Monoclinic Ni3Ru5Ge2Si2 from first principles

Ni3Ru5Ge2Si2 was modelled from Ni4GeSi (Pmn21; itself made from Ni2Si by substitution) by replacing 62.5% of the Ni by Ru in an ordered pattern.

Method
PBEsol: plane-wave DFT, gave the structure
MACE-MPA-0: machine-learned potential, relaxed for itself
r2SCAN: meta-GGA DFT, relaxed for itself

Computing times, on virtual CPUs of a shared Intel Xeon (Granite Rapids) server
Method | k-points | One run
PBEsol | 9×7×5 | 3.9 min on 2 CPUs
r2SCAN | 9×7×5 | 1.9 min on 4 CPUs
MACE-MPA-0 | n/a | under 1 s on 1 CPU
One run is the wall time to compute the 12-atom cell from scratch, at fixed geometry with those k-points, plus any analysis of its bands, orbitals and charges, which differs between methods.

The density of states is a broadened average over interpolated bands, and can be 20% or more from the value at the Fermi level itself. The properties listed below are for a state with no moment on Ni.

Structure
The crystal is monoclinic (Pm). Its primitive cell in POSCAR format:
Ni3Ru5Ge2Si2
1.0
4.0306 0 0
0 5.0582 -0.2162
0 -0.307 7.3434
Si Ru Ni Ge
2 5 3 2
Direct
0 0.0702 0.586
0.5 0.9634 0.097
0.5 0.265 0.7211
0.5 0.4439 0.0836
0 0.0524 0.933
0.5 0.9097 0.4104
0 0.6005 0.5736
0 0.2262 0.2803
0.5 0.7782 0.7865
0 0.7268 0.2139
0.5 0.4242 0.4154
0 0.5394 0.8992

Properties
Property | Method and value
Formation energy (eV/atom) | PBEsol gives −0.320, MACE-MPA-0 gives −0.300, r2SCAN gives −0.273
Volume per atom (Å³) | PBEsol gives 12.45, MACE-MPA-0 gives 12.75, r2SCAN gives 12.58
Bulk modulus (GPa) | MACE-MPA-0 gives 210
Density of states within 0.4 eV of E_F (states/eV per atom) | PBEsol gives 0.79, r2SCAN gives 0.73

It has no band gap in PBEsol, and the states at the Fermi level are mainly Ru d and Ni d.

Stability
At 0 K, MACE-MPA-0 finds no imaginary vibration in a supercell of 48 atoms. Its PBEsol energy of mixing from Ni4GeSi and Ru4GeSi in the Pmn21 structure is +30 meV/atom.